Cubic Ti3CoCGe2 from first principles

The starting structure is that of Ti3NiAl2C (Fd-3m), with Ni replaced by Co, and Al replaced by Ge.

Method
VASP relaxed the atoms and the lattice in PBE, with PBE PAW potentials (C, Ti_pv, Co, Ge_d), a 520 eV cutoff, Gaussian smearing of 0.1 eV and 4×4×4 k-points along the computed cell's own vectors. The spins are collinear and spin–orbit coupling is left out, so no moment has an orbital part. An atom's moment is the part within a sphere round it, so the atoms' moments needn't add up to the cell's.

Computing times, on virtual CPUs of a shared server
Method | k-points | Work | Runs | Total CPU time
PBE (VASP) | 4×4×4 | 1 cell of 28 atoms, relaxed | 5 | 3.9 h
A total includes any relaxation, mostly from another method's geometry, and further runs for band edges, spin states, other properties or references, whose cells and meshes can differ.

The PBE formation energy is against the pure elements, each relaxed by the same method, and has no fitted corrections. In a test on known compounds, such values lay typically 0.05 eV per atom from measured enthalpies, and over 0.18 in one case of ten. It doesn't show whether the crystal is stable against other compounds.

Results
Property | Method and value
Net spin moment of the 28-atom cell | PBE gives 0.00 μB
Formation energy | PBE gives −0.730 eV/atom
Volume | PBE gives 13.05 Å³ per atom

In PBE the state given has no atom with a moment of 0.1 μB or more, and no gap or one of under 0.1 eV. Its spins started with sizes of 2.5 μB on Co. The crystal was first relaxed from a start with parallel spins, and two other patterns of signs were then tried at that geometry. Both ended with much the same moments as the first. An order that wasn't tried may lie lower. The relaxation kept the symmetry of the atoms and their starting spins. Any distortions of under 0.02 Å were then averaged out.

Structure
The crystal is cubic (Fd-3m). Its 28-atom cell in POSCAR format:
Ti3CoCGe2
1.0
0 5.6742 5.6742
5.6742 0 5.6742
5.6742 5.6742 0
C Ti Co Ge
4 12 4 8
Direct
0.125 0.625 0.125
0.125 0.125 0.625
0.625 0.125 0.125
0.125 0.125 0.125
0.4408 0.4408 0.0592
0.1908 0.8092 0.8092
0.8092 0.1908 0.1908
0.1908 0.1908 0.8092
0.1908 0.8092 0.1908
0.8092 0.1908 0.8092
0.0592 0.4408 0.0592
0.0592 0.4408 0.4408
0.4408 0.0592 0.0592
0.4408 0.0592 0.4408
0.8092 0.8092 0.1908
0.0592 0.0592 0.4408
0.625 0.125 0.625
0.625 0.625 0.125
0.125 0.625 0.625
0.625 0.625 0.625
0.4125 0.7626 0.4125
0.8375 0.8375 0.4874
0.4874 0.8375 0.8375
0.8375 0.8375 0.8375
0.7626 0.4125 0.4125
0.4125 0.4125 0.4125
0.4125 0.4125 0.7626
0.8375 0.4874 0.8375

Spin moments in μB, in the same order of atoms:
PBE: 0.00 0.00 0.00 0.00 0.00 0.00 0.00 0.00 0.00 0.00 0.00 0.00 0.00 0.00 0.00 0.00 0.00 0.00 0.00 0.00 0.00 0.00 0.00 0.00 0.00 0.00 0.00 0.00